Relaxed structures: WN

In WN, every N atom was replaced by C, P or As. Each began in the structure of WN, and the atoms and the lattice relaxed within its symmetry.

WN (P63/mmc), unstable to distortion according to a learned potential, relaxed in mBEEF (VASP):
{"group": "P6_3/mmc", "cell": {"a": 2.79, "c": 11.732}, "sites": [["N", "2a", 0, 0, 0], ["N", "2c", "1/3", "2/3", 0.25], ["W", "4f", "1/3", "2/3", 0.6271]]}

WN (P63/mmc), unstable to distortion according to a learned potential, relaxed in AM05 (SIESTA):
{"group": "P6_3/mmc", "cell": {"a": 2.808, "c": 11.693}, "sites": [["N", "2a", 0, 0, 0], ["N", "2c", "1/3", "2/3", 0.25], ["W", "4f", "1/3", "2/3", 0.627]]}

WC (P63/mmc), unstable to distortion according to a learned potential, relaxed in r2SCAN (VASP):
{"group": "P6_3/mmc", "cell": {"a": 2.99, "c": 10.874}, "sites": [["C", "2a", 0, 0, 0], ["C", "2c", "1/3", "2/3", 0.25], ["W", "4f", "1/3", "2/3", 0.6217]]}

WC (P63/mmc), unstable to distortion according to a learned potential, relaxed in PBEsol (Quantum ESPRESSO):
{"group": "P6_3/mmc", "cell": {"a": 2.957, "c": 10.923}, "sites": [["C", "2a", 0, 0, 0], ["C", "2c", "1/3", "2/3", 0.25], ["W", "4f", "1/3", "2/3", 0.6218]]}

WC (P63/mmc), unstable to distortion according to a learned potential, relaxed in mBEEF (VASP):
{"group": "P6_3/mmc", "cell": {"a": 2.953, "c": 10.872}, "sites": [["C", "2a", 0, 0, 0], ["C", "2c", "1/3", "2/3", 0.25], ["W", "4f", "1/3", "2/3", 0.622]]}

WC (P63/mmc), unstable to distortion according to a learned potential, relaxed in AM05 (SIESTA):
{"group": "P6_3/mmc", "cell": {"a": 2.955, "c": 10.935}, "sites": [["C", "2a", 0, 0, 0], ["C", "2c", "1/3", "2/3", 0.25], ["W", "4f", "1/3", "2/3", 0.622]]}

WP (P63/mmc), relaxed in r2SCAN (VASP):
{"group": "P6_3/mmc", "cell": {"a": 3.116, "c": 13.833}, "sites": [["P", "2a", 0, 0, 0], ["P", "2c", "1/3", "2/3", 0.25], ["W", "4f", "1/3", "2/3", 0.6334]]}

WP (P63/mmc), relaxed in PBEsol (Quantum ESPRESSO):
{"group": "P6_3/mmc", "cell": {"a": 3.033, "c": 14.213}, "sites": [["P", "2a", 0, 0, 0], ["P", "2c", "1/3", "2/3", 0.25], ["W", "4f", "1/3", "2/3", 0.6315]]}

WP (P63/mmc), relaxed in mBEEF (VASP):
{"group": "P6_3/mmc", "cell": {"a": 3.024, "c": 14.121}, "sites": [["P", "2a", 0, 0, 0], ["P", "2c", "1/3", "2/3", 0.25], ["W", "4f", "1/3", "2/3", 0.6319]]}

WP (P63/mmc), relaxed in AM05 (SIESTA):
{"group": "P6_3/mmc", "cell": {"a": 3.027, "c": 14.24}, "sites": [["P", "2a", 0, 0, 0], ["P", "2c", "1/3", "2/3", 0.25], ["W", "4f", "1/3", "2/3", 0.6313]]}

WAs (P63/mmc), relaxed in r2SCAN (VASP):
{"group": "P6_3/mmc", "cell": {"a": 3.097, "c": 15.262}, "sites": [["As", "2a", 0, 0, 0], ["As", "2c", "1/3", "2/3", 0.25], ["W", "4f", "1/3", "2/3", 0.6299]]}

WAs (P63/mmc), relaxed in PBEsol (Quantum ESPRESSO):
{"group": "P6_3/mmc", "cell": {"a": 3.058, "c": 15.39}, "sites": [["As", "2a", 0, 0, 0], ["As", "2c", "1/3", "2/3", 0.25], ["W", "4f", "1/3", "2/3", 0.6294]]}

WAs (P63/mmc), relaxed in mBEEF (VASP):
{"group": "P6_3/mmc", "cell": {"a": 3.032, "c": 15.263}, "sites": [["As", "2a", 0, 0, 0], ["As", "2c", "1/3", "2/3", 0.25], ["W", "4f", "1/3", "2/3", 0.6297]]}

WAs (P63/mmc), relaxed in AM05 (SIESTA):
{"group": "P6_3/mmc", "cell": {"a": 3.063, "c": 15.413}, "sites": [["As", "2a", 0, 0, 0], ["As", "2c", "1/3", "2/3", 0.25], ["W", "4f", "1/3", "2/3", 0.6296]]}

WC (P63/mmc), held on the lattice of WN, relaxed in r2SCAN (VASP):
{"group": "P6_3/mmc", "cell": {"a": 2.818, "c": 11.792}, "sites": [["C", "2a", 0, 0, 0], ["C", "2c", "1/3", "2/3", 0.25], ["W", "4f", "1/3", "2/3", 0.6249]]}

WC (P63/mmc), held on the lattice of WN, relaxed in PBEsol (Quantum ESPRESSO):
{"group": "P6_3/mmc", "cell": {"a": 2.807, "c": 11.671}, "sites": [["C", "2a", 0, 0, 0], ["C", "2c", "1/3", "2/3", 0.25], ["W", "4f", "1/3", "2/3", 0.6245]]}

WC (P63/mmc), held on the lattice of WN, relaxed in mBEEF (VASP):
{"group": "P6_3/mmc", "cell": {"a": 2.79, "c": 11.733}, "sites": [["C", "2a", 0, 0, 0], ["C", "2c", "1/3", "2/3", 0.25], ["W", "4f", "1/3", "2/3", 0.6249]]}

WC (P63/mmc), held on the lattice of WN, relaxed in AM05 (SIESTA):
{"group": "P6_3/mmc", "cell": {"a": 2.808, "c": 11.692}, "sites": [["C", "2a", 0, 0, 0], ["C", "2c", "1/3", "2/3", 0.25], ["W", "4f", "1/3", "2/3", 0.6246]]}
